Relaxed structures: ZrWC

In ZrWC, every W atom was replaced by Ti or Nb. Each began in the structure of ZrWC, and the atoms and the lattice relaxed within its symmetry.

ZrWC (P-62m), relaxed in PBEsol (our DFT code):
{"group": "P-62m", "cell": {"a": 6.5, "c": 3.237}, "sites": [["C", "1b", 0, 0, 0.5], ["C", "2c", "1/3", "2/3", 0], ["W", "3f", 0, 0.2462, 0], ["Zr", "3g", 0, 0.5885, 0.5]]}

ZrWC (P-62m), relaxed in SCAN+rVV10 (VASP):
{"group": "P-62m", "cell": {"a": 6.526, "c": 3.246}, "sites": [["C", "1b", 0, 0, 0.5], ["C", "2c", "1/3", "2/3", 0], ["W", "3f", 0, 0.245, 0], ["Zr", "3g", 0, 0.5894, 0.5]]}

ZrTiC (P-62m), relaxed in r2SCAN (our DFT code):
{"group": "P-62m", "cell": {"a": 6.422, "c": 3.357}, "sites": [["C", "1b", 0, 0, 0.5], ["C", "2c", "1/3", "2/3", 0], ["Ti", "3f", 0, 0.2418, 0], ["Zr", "3g", 0, 0.5884, 0.5]]}

ZrTiC (P-62m), relaxed in PBEsol (our DFT code):
{"group": "P-62m", "cell": {"a": 6.349, "c": 3.34}, "sites": [["C", "1b", 0, 0, 0.5], ["C", "2c", "1/3", "2/3", 0], ["Ti", "3f", 0, 0.2432, 0], ["Zr", "3g", 0, 0.5873, 0.5]]}

ZrTiC (P-62m), relaxed in SCAN+rVV10 (VASP):
{"group": "P-62m", "cell": {"a": 6.409, "c": 3.349}, "sites": [["C", "1b", 0, 0, 0.5], ["C", "2c", "1/3", "2/3", 0], ["Ti", "3f", 0, 0.2424, 0], ["Zr", "3g", 0, 0.5881, 0.5]]}

ZrNbC (P-62m), relaxed in PBEsol (our DFT code):
{"group": "P-62m", "cell": {"a": 6.475, "c": 3.421}, "sites": [["C", "1b", 0, 0, 0.5], ["C", "2c", "1/3", "2/3", 0], ["Nb", "3f", 0, 0.2501, 0], ["Zr", "3g", 0, 0.5898, 0.5]]}

ZrNbC (P-62m), relaxed in SCAN+rVV10 (VASP):
{"group": "P-62m", "cell": {"a": 6.508, "c": 3.443}, "sites": [["C", "1b", 0, 0, 0.5], ["C", "2c", "1/3", "2/3", 0], ["Nb", "3f", 0, 0.2496, 0], ["Zr", "3g", 0, 0.5911, 0.5]]}

ZrNbC (P-62m), held on the lattice of ZrWC, relaxed in r2SCAN (our DFT code):
{"group": "P-62m", "cell": {"a": 6.549, "c": 3.257}, "sites": [["C", "1b", 0, 0, 0.5], ["C", "2c", "1/3", "2/3", 0], ["Nb", "3f", 0, 0.2493, 0], ["Zr", "3g", 0, 0.586, 0.5]]}

ZrNbC (P-62m), held on the lattice of ZrWC, relaxed in PBEsol (our DFT code):
{"group": "P-62m", "cell": {"a": 6.5, "c": 3.237}, "sites": [["C", "1b", 0, 0, 0.5], ["C", "2c", "1/3", "2/3", 0], ["Nb", "3f", 0, 0.2501, 0], ["Zr", "3g", 0, 0.5855, 0.5]]}

ZrNbC (P-62m), held on the lattice of ZrWC, relaxed in SCAN+rVV10 (VASP):
{"group": "P-62m", "cell": {"a": 6.526, "c": 3.246}, "sites": [["C", "1b", 0, 0, 0.5], ["C", "2c", "1/3", "2/3", 0], ["Nb", "3f", 0, 0.2495, 0], ["Zr", "3g", 0, 0.586, 0.5]]}
